Relaxed structures: HgZn3Te4

In HgZn3Te4, every Hg atom was replaced by Be, Mg or Pb. Each began in the structure of HgZn3Te4, and the atoms and the lattice relaxed within its symmetry.

HgZn3Te4 (R3m), relaxed in HSE06 (our DFT code):
{"group": "R3m", "cell": {"a": 4.417, "c": 43.386}, "sites": [["Hg", "3a", 0, 0, 0.8738], ["Te", "3a", 0, 0, 0.0615], ["Te", "3a", 0, 0, 0.3137], ["Te", "3a", 0, 0, 0.5664], ["Te", "3a", 0, 0, 0.8091], ["Zn", "3a", 0, 0, 0.1229], ["Zn", "3a", 0, 0, 0.3751], ["Zn", "3a", 0, 0, 0.6276]]}

BeZn3Te4 (R3m), relaxed in HSE06 (our DFT code):
{"group": "R3m", "cell": {"a": 4.255, "c": 41.824}, "sites": [["Be", "3a", 0, 0, 0.8748], ["Te", "3a", 0, 0, 0.064], ["Te", "3a", 0, 0, 0.3115], ["Te", "3a", 0, 0, 0.5587], ["Te", "3a", 0, 0, 0.8165], ["Zn", "3a", 0, 0, 0.1273], ["Zn", "3a", 0, 0, 0.3749], ["Zn", "3a", 0, 0, 0.6222]]}

BeZn3Te4 (R3m), relaxed in r2SCAN+rVV10 (our DFT code):
{"group": "R3m", "cell": {"a": 4.224, "c": 41.466}, "sites": [["Be", "3a", 0, 0, 0.8749], ["Te", "3a", 0, 0, 0.0639], ["Te", "3a", 0, 0, 0.3116], ["Te", "3a", 0, 0, 0.5591], ["Te", "3a", 0, 0, 0.8161], ["Zn", "3a", 0, 0, 0.1271], ["Zn", "3a", 0, 0, 0.3749], ["Zn", "3a", 0, 0, 0.6225]]}

MgZn3Te4 (R3m), relaxed in HSE06 (our DFT code):
{"group": "R3m", "cell": {"a": 4.394, "c": 43.291}, "sites": [["Mg", "3a", 0, 0, 0.1254], ["Te", "3a", 0, 0, 0.1901], ["Te", "3a", 0, 0, 0.4346], ["Te", "3a", 0, 0, 0.6865], ["Te", "3a", 0, 0, 0.9384], ["Zn", "3a", 0, 0, 0.373], ["Zn", "3a", 0, 0, 0.625], ["Zn", "3a", 0, 0, 0.877]]}

MgZn3Te4 (R3m), relaxed in PBEsol (our DFT code):
{"group": "R3m", "cell": {"a": 4.342, "c": 42.912}, "sites": [["Mg", "3a", 0, 0, 0.8744], ["Te", "3a", 0, 0, 0.0614], ["Te", "3a", 0, 0, 0.3137], ["Te", "3a", 0, 0, 0.5662], ["Te", "3a", 0, 0, 0.8093], ["Zn", "3a", 0, 0, 0.1226], ["Zn", "3a", 0, 0, 0.375], ["Zn", "3a", 0, 0, 0.6274]]}

MgZn3Te4 (R3m), relaxed in r2SCAN (our DFT code):
{"group": "R3m", "cell": {"a": 4.376, "c": 43.149}, "sites": [["Mg", "3a", 0, 0, 0.8746], ["Te", "3a", 0, 0, 0.0615], ["Te", "3a", 0, 0, 0.3136], ["Te", "3a", 0, 0, 0.5657], ["Te", "3a", 0, 0, 0.8096], ["Zn", "3a", 0, 0, 0.1228], ["Zn", "3a", 0, 0, 0.375], ["Zn", "3a", 0, 0, 0.6272]]}

MgZn3Te4 (R3m), relaxed in r2SCAN+rVV10 (our DFT code):
{"group": "R3m", "cell": {"a": 4.353, "c": 42.951}, "sites": [["Mg", "3a", 0, 0, 0.8745], ["Te", "3a", 0, 0, 0.0614], ["Te", "3a", 0, 0, 0.3137], ["Te", "3a", 0, 0, 0.5659], ["Te", "3a", 0, 0, 0.8096], ["Zn", "3a", 0, 0, 0.1227], ["Zn", "3a", 0, 0, 0.375], ["Zn", "3a", 0, 0, 0.6273]]}

PbZn3Te4 (R3m), unstable to distortion according to a learned potential, relaxed in r2SCAN+rVV10 (our DFT code):
{"group": "R3m", "cell": {"a": 4.335, "c": 46.877}, "sites": [["Pb", "3a", 0, 0, 0.1268], ["Te", "3a", 0, 0, 0.1994], ["Te", "3a", 0, 0, 0.4236], ["Te", "3a", 0, 0, 0.6827], ["Te", "3a", 0, 0, 0.9414], ["Zn", "3a", 0, 0, 0.3663], ["Zn", "3a", 0, 0, 0.6254], ["Zn", "3a", 0, 0, 0.8843]]}

PbZn3Te4 (R3m), unstable to distortion according to a learned potential, relaxed in LDA (CP2K):
{"group": "R3m", "cell": {"a": 4.289, "c": 46.27}, "sites": [["Pb", "3a", 0, 0, 0.8733], ["Te", "3a", 0, 0, 0.0588], ["Te", "3a", 0, 0, 0.3171], ["Te", "3a", 0, 0, 0.5758], ["Te", "3a", 0, 0, 0.8011], ["Zn", "3a", 0, 0, 0.116], ["Zn", "3a", 0, 0, 0.3745], ["Zn", "3a", 0, 0, 0.6333]]}

PbZn3Te4 (R3m), held on the lattice of HgZn3Te4, relaxed in HSE06 (our DFT code):
{"group": "R3m", "cell": {"a": 4.417, "c": 43.386}, "sites": [["Pb", "3a", 0, 0, 0.1273], ["Te", "3a", 0, 0, 0.2003], ["Te", "3a", 0, 0, 0.4249], ["Te", "3a", 0, 0, 0.684], ["Te", "3a", 0, 0, 0.9422], ["Zn", "3a", 0, 0, 0.3649], ["Zn", "3a", 0, 0, 0.624], ["Zn", "3a", 0, 0, 0.8824]]}

PbZn3Te4 (R3m), held on the lattice of HgZn3Te4, relaxed in PBEsol (our DFT code):
{"group": "R3m", "cell": {"a": 4.364, "c": 42.905}, "sites": [["Pb", "3a", 0, 0, 0.1277], ["Te", "3a", 0, 0, 0.2006], ["Te", "3a", 0, 0, 0.4246], ["Te", "3a", 0, 0, 0.6839], ["Te", "3a", 0, 0, 0.9422], ["Zn", "3a", 0, 0, 0.3647], ["Zn", "3a", 0, 0, 0.6239], ["Zn", "3a", 0, 0, 0.8824]]}

PbZn3Te4 (R3m), held on the lattice of HgZn3Te4, relaxed in r2SCAN (our DFT code):
{"group": "R3m", "cell": {"a": 4.397, "c": 43.297}, "sites": [["Pb", "3a", 0, 0, 0.1275], ["Te", "3a", 0, 0, 0.2005], ["Te", "3a", 0, 0, 0.4246], ["Te", "3a", 0, 0, 0.6839], ["Te", "3a", 0, 0, 0.9422], ["Zn", "3a", 0, 0, 0.3648], ["Zn", "3a", 0, 0, 0.624], ["Zn", "3a", 0, 0, 0.8825]]}

PbZn3Te4 (R3m), held on the lattice of HgZn3Te4, relaxed in r2SCAN+rVV10 (our DFT code):
{"group": "R3m", "cell": {"a": 4.371, "c": 43.062}, "sites": [["Pb", "3a", 0, 0, 0.8723], ["Te", "3a", 0, 0, 0.0577], ["Te", "3a", 0, 0, 0.3161], ["Te", "3a", 0, 0, 0.5755], ["Te", "3a", 0, 0, 0.7993], ["Zn", "3a", 0, 0, 0.1175], ["Zn", "3a", 0, 0, 0.3761], ["Zn", "3a", 0, 0, 0.6354]]}
